Relaxed structures: BaN6

In BaN6, one N atom in 48 (site 5 of 6) was replaced by Ge or As. All runs used one cell of 56 atoms, in which the atoms and the lattice relaxed.

BaN6 (P21/m), relaxed in r2SCAN+rVV10:
{"group": "P2_1/m", "cell": {"a": 5.418, "b": 4.351, "c": 9.554, "beta": 99.41}, "sites": [["Ba", "2e", 0.1715, 0.75, 0.2169], ["N", "2e", 0.1378, 0.75, 0.9033], ["N", "2e", 0.2263, 0.25, 0.4195], ["N", "2e", 0.2591, 0.25, 0.5443], ["N", "2e", 0.2925, 0.25, 0.6688], ["N", "2e", 0.3518, 0.75, 0.8934], ["N", "2e", 0.4358, 0.25, 0.1138]]}

Ge substituting for N (site 5 of 6) in BaN6 (P21/m), 1 in 48, spin-polarized, relaxed in HSE06:
56
Lattice="3.9169 0 9.8186 -5.4931 8.7642 -0.0271 -5.4931 -8.7642 -0.0271" pbc="T T T"
N -6.399 0.991 0.839
N -6.399 5.583 0.839
N -6.428 -3.272 1.004
N -2.067 -3.182 1.023
N -7.561 0.991 0.996
N -0.935 1.081 1.031
N -7.59 -3.246 1.116
N -8.708 0.99 1.134
N -2.097 1.055 1.143
N -3.215 -3.181 1.161
N -3.253 1.03 1.23
N -3.253 5.543 1.23
Ba -4.897 3.287 1.834
Ba -4.906 -1.126 2.107
Ba -4.906 7.699 2.107
Ba -4.798 -5.478 2.176
N -7.556 3.287 2.791
N -7.633 -1.116 3.349
N -2.154 3.287 3.329
N -2.14 -1.075 3.376
N -4.872 -3.233 4.085
N 0.621 1.042 4.112
N -5.447 1.666 4.162
N -5.447 4.907 4.162
N -7.609 -1.062 4.515
N -2.116 -1.129 4.542
Ge -7.052 3.287 4.495
N -2.167 3.287 4.494
N -5.083 1.333 5.24
N -5.083 5.24 5.24
N -4.919 -3.267 5.253
N 0.574 1.075 5.28
N -2.092 -1.179 5.708
N -7.585 -1.012 5.681
N -2.178 3.287 5.665
N -1.915 -5.478 6.162
N -4.789 1.028 6.306
N -4.789 5.545 6.306
N -4.963 -3.301 6.416
N 0.53 1.11 6.443
Ba -2.15 1.068 7.597
Ba -2.15 5.505 7.597
Ba -2.218 -7.589 7.689
Ba -2.218 -3.366 7.689
N -3.84 -1.085 8.543
N -3.812 3.287 8.525
N 1.653 -1.106 8.57
N -3.859 -5.478 8.735
N -4.991 -1.078 8.663
N 0.502 -1.113 8.69
N 0.48 3.287 8.738
N -6.155 -1.073 8.804
N -0.662 -1.118 8.831
N -4.944 3.287 8.778
N -0.693 3.287 8.751
N -0.591 -5.478 9.071

Ge substituting for N (site 5 of 6) in BaN6 (P21/m), 1 in 48, spin-polarized, relaxed in PBEsol:
56
Lattice="3.8656 0 9.626 -5.4257 8.6233 -0.0247 -5.4257 -8.6233 -0.0247" pbc="T T T"
N -6.307 0.988 0.799
N -6.307 5.479 0.799
N -6.315 -3.202 0.956
N -2.055 -3.142 0.984
N -7.481 0.986 0.959
N -0.889 1.046 0.98
N -7.492 -3.185 1.056
N -3.216 -3.141 1.128
N -8.641 0.985 1.103
N -2.066 1.03 1.081
N -3.234 1.016 1.157
N -3.234 5.452 1.157
Ba -4.832 3.234 1.818
Ba -4.802 -5.39 2.092
Ba -4.853 -1.075 2.096
Ba -4.853 7.542 2.096
N -7.52 3.234 2.636
N -7.559 -1.111 3.238
N -2.151 3.234 3.197
N -2.133 -1.045 3.262
N -4.814 -3.206 4.008
N 0.611 1.051 4.033
N -5.288 1.462 4.013
N -5.288 5.006 4.013
Ge -1.686 -5.39 4.354
N -7.526 -1.053 4.416
N -2.1 -1.103 4.441
N -2.147 3.234 4.376
N -4.844 -3.231 5.189
N 0.581 1.076 5.214
N -5.016 1.241 5.152
N -5.016 5.226 5.152
N -2.066 -1.157 5.619
N -7.492 -0.999 5.594
N -2.139 3.234 5.558
N -1.897 -5.39 6.025
N -4.807 1.048 6.286
N -4.807 5.419 6.286
N -4.87 -3.258 6.367
N 0.556 1.102 6.391
Ba -2.136 1.061 7.467
Ba -2.136 5.407 7.467
Ba -2.152 -7.506 7.592
Ba -2.152 -3.273 7.592
N -3.763 -1.073 8.409
N 1.663 -1.083 8.434
N -3.728 3.234 8.396
N -4.926 -1.076 8.531
N -3.751 -5.39 8.583
N 0.499 -1.08 8.556
N -4.88 3.234 8.611
N -0.678 3.234 8.583
N 0.506 3.234 8.578
N -6.102 -1.081 8.673
N -0.676 -1.075 8.698
N -0.615 -5.39 8.862

Ge substituting for N (site 5 of 6) in BaN6 (P21/m), 1 in 48, spin-polarized, relaxed in r2SCAN (doubtful: this method may have relaxed the cell to another structure than the given one):
56
Lattice="3.8874 0 9.7083 -5.4591 8.7372 -0.0238 -5.4591 -8.7372 -0.0238" pbc="T T T"
N -6.365 1.015 0.84
N -6.365 5.538 0.84
N -7.543 -3.216 1.049
N -6.369 -3.217 0.959
N -2.078 -3.191 0.989
N -7.537 1.007 0.966
N -0.91 1.033 0.983
N -3.238 -3.186 1.095
N -8.697 1.002 1.072
N -3.247 1.033 1.137
N -2.084 1.031 1.073
N -3.247 5.52 1.137
Ba -4.843 3.276 1.922
Ba -4.899 -5.461 2.03
Ba -4.868 -1.082 2.148
Ba -4.868 7.635 2.148
N -7.592 3.276 2.65
N -2.151 3.276 3.234
N -7.59 -1.13 3.281
N -2.131 -1.054 3.304
N -5.136 1.262 4.027
N -5.136 5.291 4.027
N -4.764 -3.343 4.061
N 0.695 1.159 4.084
Ge -2.024 -5.461 4.396
N -2.15 3.276 4.409
N -7.578 -1.077 4.455
N -2.119 -1.108 4.479
N -4.843 -3.322 5.236
N -4.996 1.17 5.196
N -4.996 5.383 5.196
N 0.616 1.137 5.26
N -7.566 -1.026 5.628
N -2.147 3.276 5.585
N -2.107 -1.159 5.652
N -2.061 -5.461 6.052
N -4.909 -3.303 6.406
N -4.883 1.086 6.357
N 0.55 1.119 6.43
N -4.883 5.467 6.357
Ba -2.168 1.084 7.537
Ba -2.168 5.469 7.537
Ba -2.156 -7.635 7.665
Ba -2.156 -3.286 7.665
N -3.799 -1.089 8.505
N 1.66 -1.095 8.529
N -3.76 3.276 8.512
N -4.959 -1.103 8.61
N 0.5 -1.081 8.633
N -3.779 -5.461 8.709
N -6.13 -1.118 8.739
N -4.914 3.276 8.669
N -0.664 3.276 8.693
N 0.516 3.276 8.695
N -0.671 -1.066 8.762
N -0.62 -5.461 8.868

Ge substituting for N (site 5 of 6) in BaN6 (P21/m), 1 in 48, spin-polarized, relaxed in r2SCAN+rVV10 (doubtful: this method may have relaxed the cell to another structure than the given one):
56
Lattice="3.8653 0 9.6233 -5.4257 8.659 -0.0245 -5.4257 -8.659 -0.0245" pbc="T T T"
N -6.324 1.006 0.827
N -6.324 5.489 0.827
N -6.327 -3.185 0.949
N -7.498 0.999 0.943
N -7.502 -3.184 1.025
N -2.072 -3.164 0.968
N -8.659 0.997 1.039
N -2.076 1.019 1.05
N -0.902 1.02 0.974
N -3.233 -3.161 1.064
N -3.24 1.022 1.098
N -3.24 5.472 1.098
Ba -4.818 3.247 1.887
Ba -4.88 -5.412 2.01
Ba -4.845 -1.07 2.127
Ba -4.845 7.564 2.127
N -7.555 3.247 2.598
N -7.554 -1.122 3.225
N -2.128 -1.042 3.249
N -2.156 3.247 3.178
N -4.739 -3.31 4.032
N -5.12 1.26 3.995
N -5.12 5.234 3.995
N 0.686 1.146 4.057
Ge -2.006 -5.412 4.343
N -7.53 -1.066 4.399
N -2.105 -1.099 4.423
N -2.144 3.247 4.353
N -4.807 -3.29 5.209
N 0.619 1.125 5.233
N -4.967 1.162 5.162
N -4.967 5.333 5.162
N -2.129 3.247 5.529
N -2.08 -1.153 5.596
N -7.506 -1.012 5.572
N -2.042 -5.412 5.998
N -4.844 1.071 6.321
N -4.844 5.423 6.321
N -4.861 -3.272 6.379
N 0.564 1.108 6.404
Ba -2.145 1.073 7.474
Ba -2.145 5.421 7.474
Ba -2.133 -7.569 7.607
Ba -2.133 -3.255 7.607
N -3.764 -1.077 8.449
N -4.924 -1.094 8.547
N 1.662 -1.088 8.473
N -3.719 3.247 8.458
N 0.502 -1.071 8.571
N -4.875 3.247 8.601
N -0.653 3.247 8.604
N 0.526 3.247 8.625
N -3.737 -5.412 8.66
N -6.095 -1.112 8.672
N -0.669 -1.053 8.697
N -0.616 -5.412 8.789

As substituting for N (site 5 of 6) in BaN6 (P21/m), 1 in 48, relaxed in HSE06 (doubtful: two programs disagree under PBEsol):
56
Lattice="3.9254 0 9.7718 -5.4755 8.7833 -0.039 -5.4755 -8.7833 -0.039" pbc="T T T"
N -6.401 1.018 0.847
N -6.401 5.569 0.847
N -6.398 -3.249 0.95
N -2.091 -3.197 1.002
N -7.566 1.002 0.964
N -0.922 1.053 0.989
N -7.562 -3.25 1.062
N -3.244 -3.182 1.098
N -8.719 0.986 1.059
N -2.087 1.054 1.101
N -3.24 1.055 1.19
N -3.24 5.532 1.19
Ba -4.875 -5.49 2.035
Ba -4.877 3.294 1.954
Ba -4.885 -1.086 2.152
Ba -4.885 7.674 2.152
N -7.602 3.294 2.718
N -7.611 -1.131 3.316
N -2.125 3.294 3.287
N -2.136 -1.065 3.355
N -4.813 -3.355 4.062
N 0.662 1.159 4.101
N -5.093 1.262 4.061
N -5.093 5.325 4.061
As -2.025 -5.49 4.38
N -7.589 -1.091 4.482
N -2.114 -1.105 4.521
N -2.123 3.294 4.453
N -4.863 -3.334 5.231
N -4.971 1.173 5.222
N -4.971 5.415 5.222
N 0.612 1.138 5.27
N -7.566 -1.054 5.649
N -2.122 3.294 5.621
N -2.09 -1.142 5.688
N -2.048 -5.49 6.005
N -4.904 -3.315 6.394
N -4.875 1.091 6.379
N 0.571 1.119 6.433
N -4.875 5.497 6.379
Ba -2.151 1.095 7.568
Ba -2.151 5.493 7.568
Ba -2.136 -7.696 7.683
Ba -2.136 -3.283 7.683
N -3.798 -1.104 8.505
N 1.678 -1.092 8.544
N -3.771 3.294 8.515
N -3.782 -5.49 8.645
N -4.949 -1.118 8.613
N -6.112 -1.13 8.746
N 0.526 -1.078 8.652
N -4.917 3.294 8.667
N 0.537 3.294 8.705
N -0.637 -1.066 8.785
N -0.634 3.294 8.756
N -0.602 -5.49 8.877

As substituting for N (site 5 of 6) in BaN6 (P21/m), 1 in 48, relaxed in PBEsol (doubtful: two programs disagree under PBEsol):
56
Lattice="3.875 0 9.5943 -5.4183 8.6494 -0.033 -5.4183 -8.6494 -0.033" pbc="T T T"
N -6.313 1.004 0.812
N -6.313 5.483 0.812
N -6.307 -3.207 0.93
N -7.491 0.989 0.931
N -7.485 -3.202 1.033
N -2.073 -3.151 0.964
N -8.656 0.979 1.033
N -0.889 1.044 0.963
N -3.238 -3.141 1.066
N -3.234 1.036 1.145
N -2.067 1.039 1.066
N -3.234 5.451 1.145
Ba -4.829 3.244 1.874
Ba -4.813 -5.406 2.027
Ba -4.844 -1.069 2.094
Ba -4.844 7.556 2.094
N -7.527 3.244 2.614
N -7.544 -1.117 3.208
N -2.126 -1.045 3.241
N -2.118 3.244 3.178
N -4.783 -3.264 3.982
N 0.635 1.102 4.015
N -5.124 1.321 3.994
N -5.124 5.166 3.994
As -1.872 -5.406 4.276
N -7.513 -1.068 4.387
N -2.095 -1.094 4.42
N -2.12 3.244 4.357
N -4.819 -3.264 5.164
N 0.599 1.102 5.197
N -4.956 1.191 5.16
N -4.956 5.296 5.16
N -2.121 3.244 5.538
N -2.063 -1.139 5.599
N -7.481 -1.023 5.566
N -1.968 -5.406 5.922
N -4.849 -3.265 6.341
N -4.822 1.07 6.32
N -4.822 5.417 6.32
N 0.569 1.103 6.374
Ba -2.128 1.075 7.451
Ba -2.128 5.412 7.451
Ba -2.119 -7.573 7.564
Ba -2.119 -3.238 7.564
N -3.741 -1.084 8.379
N 1.677 -1.078 8.412
N -3.707 3.244 8.391
N -3.713 -5.406 8.503
N -4.905 -1.096 8.494
N 0.513 -1.066 8.527
N -4.867 3.244 8.542
N 0.536 3.244 8.544
N -6.08 -1.109 8.631
N -0.648 3.244 8.582
N -0.62 -5.406 8.745
N -0.662 -1.053 8.664

As substituting for N (site 5 of 6) in BaN6 (P21/m), 1 in 48, relaxed in r2SCAN (doubtful: two programs disagree under PBEsol):
56
Lattice="3.8923 0 9.6789 -5.4517 8.7658 -0.0296 -5.4517 -8.7658 -0.0296" pbc="T T T"
N -6.368 1.029 0.846
N -6.368 5.545 0.846
N -6.363 -3.236 0.94
N -7.543 1.014 0.942
N -7.537 -3.239 1.032
N -3.254 -3.196 1.046
N -2.091 -3.206 0.971
N -8.706 1.005 1.017
N -0.911 1.045 0.97
N -2.086 1.048 1.062
N -3.248 1.053 1.129
N -3.248 5.521 1.129
Ba -4.849 3.287 1.948
Ba -4.882 -5.479 2.002
Ba -4.864 -1.085 2.128
Ba -4.864 7.659 2.128
N -7.581 3.287 2.669
N -7.581 -1.119 3.25
N -2.136 3.287 3.217
N -2.13 -1.072 3.279
N -4.792 -3.363 4.044
N -5.025 1.214 4.032
N -5.025 5.361 4.032
N 0.66 1.171 4.074
As -2.085 -5.479 4.332
N -7.564 -1.083 4.424
N -2.13 3.287 4.391
N -2.113 -1.108 4.454
N -4.844 -3.333 5.221
N -4.942 1.149 5.206
N -4.942 5.425 5.206
N 0.608 1.141 5.25
N -2.095 -1.141 5.628
N -7.547 -1.05 5.598
N -2.125 3.287 5.567
N -2.094 -5.479 5.966
N -4.884 -3.304 6.392
N -4.875 1.089 6.374
N 0.567 1.113 6.422
N -4.875 5.486 6.374
Ba -2.154 1.094 7.52
Ba -2.154 5.48 7.52
Ba -2.137 -7.689 7.634
Ba -2.137 -3.268 7.634
N -3.779 -1.096 8.481
N 1.672 -1.096 8.511
N -3.748 3.287 8.491
N -3.753 -5.479 8.633
N -4.94 -1.116 8.58
N 0.512 -1.076 8.61
N -4.907 3.287 8.613
N -6.111 -1.135 8.703
N -0.659 -1.056 8.733
N -0.645 3.287 8.681
N 0.534 3.287 8.656
N -0.625 -5.479 8.782

As substituting for N (site 5 of 6) in BaN6 (P21/m), 1 in 48, relaxed in r2SCAN+rVV10:
56
Lattice="3.8575 0 9.5907 -5.4186 8.6871 -0.023 -5.4186 -8.6871 -0.023" pbc="T T T"
N -6.326 1.02 0.843
N -6.326 5.496 0.843
N -6.321 -3.203 0.94
N -7.501 1.007 0.931
N -7.495 -3.207 1.021
N -3.246 -3.172 1.02
N -2.083 -3.178 0.954
N -8.664 1 0.997
N -2.077 1.036 1.044
N -0.902 1.031 0.963
N -3.24 1.042 1.098
N -3.24 5.473 1.098
Ba -4.823 3.258 1.928
Ba -4.862 -5.429 1.982
Ba -4.836 -1.075 2.114
Ba -4.836 7.591 2.114
N -7.539 3.258 2.627
N -7.538 -1.111 3.203
N -2.12 -1.061 3.226
N -2.131 3.258 3.164
N -4.752 -3.337 4.021
N -4.992 1.204 4.008
N 0.667 1.165 4.044
N -4.992 5.311 4.008
As -2.087 -5.429 4.284
N -2.13 3.258 4.339
N -7.525 -1.071 4.378
N -2.107 -1.1 4.401
N -4.812 -3.304 5.198
N -4.916 1.14 5.183
N 0.606 1.132 5.221
N -4.916 5.375 5.183
N -2.13 3.258 5.515
N -2.093 -1.138 5.576
N -7.512 -1.034 5.552
N -2.106 -5.429 5.918
N -4.859 -3.275 6.369
N -4.856 1.08 6.351
N 0.56 1.103 6.392
N -4.856 5.435 6.351
Ba -2.149 1.084 7.461
Ba -2.149 5.431 7.461
Ba -2.13 -7.621 7.579
Ba -2.13 -3.238 7.579
N -3.76 -1.085 8.43
N -3.723 3.258 8.445
N -4.92 -1.107 8.524
N 0.499 -1.065 8.547
N 1.659 -1.087 8.453
N -3.726 -5.429 8.59
N -6.091 -1.129 8.644
N -4.883 3.258 8.552
N -0.651 3.258 8.599
N 0.528 3.258 8.59
N -0.635 -5.429 8.703
N -0.673 -1.043 8.667
